Crystal record: HfCrNb2C4 (C2/m)

HfCrNb2C4 was built from TiCrNb2C4 (C2/m; itself made from VNbC2 by substitution) by replacing Ti by Hf.

PBEsol: plane-wave DFT (VASP), gave the structure
MACE-MPA-0: machine-learned potential, relaxed for itself
r2SCAN: meta-GGA DFT (VASP), at the PBEsol geometry

Computing times, on virtual CPUs of a shared Intel Xeon server
Method | k-points | One run
PBEsol (VASP) | 12×12×7 | not given
r2SCAN (VASP) | 12×12×7 | not given
MACE-MPA-0 | n/a | under 1 s on 1 CPU
PBEsol+DMFT (w2dynamics) | 12×12×6 | 25 min on 8 CPUs
One run is the wall time to compute the 8-atom cell from scratch, at fixed geometry with those k-points, plus any analysis of its bands, orbitals and charges, which differs between methods. DMFT's k-points and times are for primitive cells, which can have fewer atoms, and one run covers its bands and all the iterations of its loop.

The formation energy's elemental references include diamond-cubic C. The density of states is a broadened average over interpolated bands, and can be 20% or more from the value at the Fermi level itself. The spins were started parallel, and another order may lie lower.

The crystal is monoclinic (C2/m). Its primitive cell in extended XYZ format, in Å:
8
Lattice="5.1375 -1.5716 0.0185 5.1375 1.5716 0.0185 -0.9267 0 5.319" pbc="T T T"
C 6.096 0 1.964
C 3.252 0 3.392
C 0.426 0 4.717
C 8.922 0 0.639
Hf -0.463 0 2.659
Cr 5.138 0 0.018
Nb 7.009 0 4.046
Nb 2.339 0 1.31

Property | PBEsol | MACE-MPA-0 | r2SCAN
Formation energy (eV/atom) | −0.487 | −0.468 | n/a
Spin moment per atom (μB) | 0.22 | n/a | 0.28
Volume per atom (Å³) | 10.74 | 11.03 | n/a
Bulk modulus (GPa) | n/a | 268 | n/a
Density of states at E_F (states/eV per atom) | 0.38 | n/a | 0.24

It has no band gap in PBEsol, and the states at the Fermi level are mainly Cr d and Nb d. Dynamical mean-field theory (PBEsol+DMFT in w2dynamics; U = 4.5 eV and J = 0.7 eV on Cr d; U = 3 eV and J = 0.48 eV on Nb d) describes the paramagnet at 600 K. Such results depend on U and J. The paramagnet is a bad metal, in which d electrons of Cr scatter too strongly to form quasiparticles, so it has no mass enhancement. It has unscreened d moments of up to 1.5 μB.

At 0 K, MACE-MPA-0 finds it unstable, with imaginary vibration at the zone centre (down to 65i cm⁻¹).